Relaxed structures: Ag5Pb2O6

One point defect at a time was put into Ag5Pb2O6: O vacancy; Ag vacancy (6-fold site). The perfect cell has 26 atoms. Its lattice was held, and the atoms relaxed.

A neutral O vacancy in Ag5Pb2O6 (P-31m), 26-atom cell, relaxed in PBE (VASP):
25
Lattice="6.0561 0 0 -3.0281 5.2448 0 0 0 13.0051" pbc="T T T"
Pb 2.901 1.579 0.004
Pb -0.148 3.395 0.313
O 3.943 0.125 1.353
O 1.215 1.784 1.439
Ag 3.123 5.015 1.923
Ag 3.166 0.119 3.34
Ag 1.575 2.652 3.353
Ag -1.612 3.011 3.367
Ag 0.051 0.071 4.762
O 2.373 0.034 5.336
O -1.077 2.017 5.346
O 1.942 3.3 5.362
Pb 3.092 1.778 6.612
Pb 0.055 3.519 6.608
O 3.818 0.021 7.89
O 1.19 2.008 7.885
O -1.843 3.316 7.87
Ag 0.034 0.041 8.394
Ag 1.438 2.612 9.914
Ag 4.47 2.625 9.864
Ag -0.043 5.23 9.854
Ag 2.883 5.149 11.396
O 4.751 1.894 11.823
O -0.886 5.176 11.804
O 1.716 3.185 11.954

A neutral Ag vacancy (6-fold site) in Ag5Pb2O6 (P-31m), 26-atom cell, relaxed in PBE (VASP):
{"group": "C2/m", "cell": {"a": 6.056, "b": 10.49, "c": 13.005, "beta": 90.0}, "sites": [["Ag", "2d", 0, 0.5, 0.5], ["Ag", "4e", 0.25, 0.25, 0], ["Ag", "4f", 0.25, 0.25, 0.5], ["Ag", "4i", 0.0032, 0, 0.3826], ["Ag", "4i", 0.0086, 0, 0.1175], ["O", "4i", 0.1263, 0.5, 0.3477], ["O", "4i", 0.135, 0.5, 0.8388], ["O", "8j", 0.1844, 0.1913, 0.3457], ["O", "8j", 0.1913, 0.1867, 0.8471], ["Pb", "8j", 0.0048, 0.3358, 0.7525]]}
